Relaxed structures: SnSi7C8

In SnSi7C8, every Sn atom was replaced by Ge or Ta. Each began in the structure of SnSi7C8, and the atoms and the lattice relaxed within its symmetry.

TaSi7C8 (P3m1), relaxed in PBE (VASP):
{"group": "P3m1", "cell": {"a": 3.128, "c": 20.777}, "sites": [["C", "1a", 0, 0, 0.2586], ["C", "1a", 0, 0, 0.5021], ["C", "1a", 0, 0, 0.7453], ["C", "1a", 0, 0, 0.9879], ["C", "1b", "1/3", "2/3", 0.1381], ["C", "1b", "1/3", "2/3", 0.6233], ["C", "1c", "2/3", "1/3", 0.3801], ["C", "1c", "2/3", "1/3", 0.8664], ["Si", "1a", 0, 0, 0.3508], ["Si", "1a", 0, 0, 0.594], ["Si", "1a", 0, 0, 0.8373], ["Si", "1b", "1/3", "2/3", 0.2287], ["Si", "1b", "1/3", "2/3", 0.7156], ["Si", "1c", "2/3", "1/3", 0.4724], ["Si", "1c", "2/3", "1/3", 0.9592], ["Ta", "1a", 0, 0, 0.0921]]}
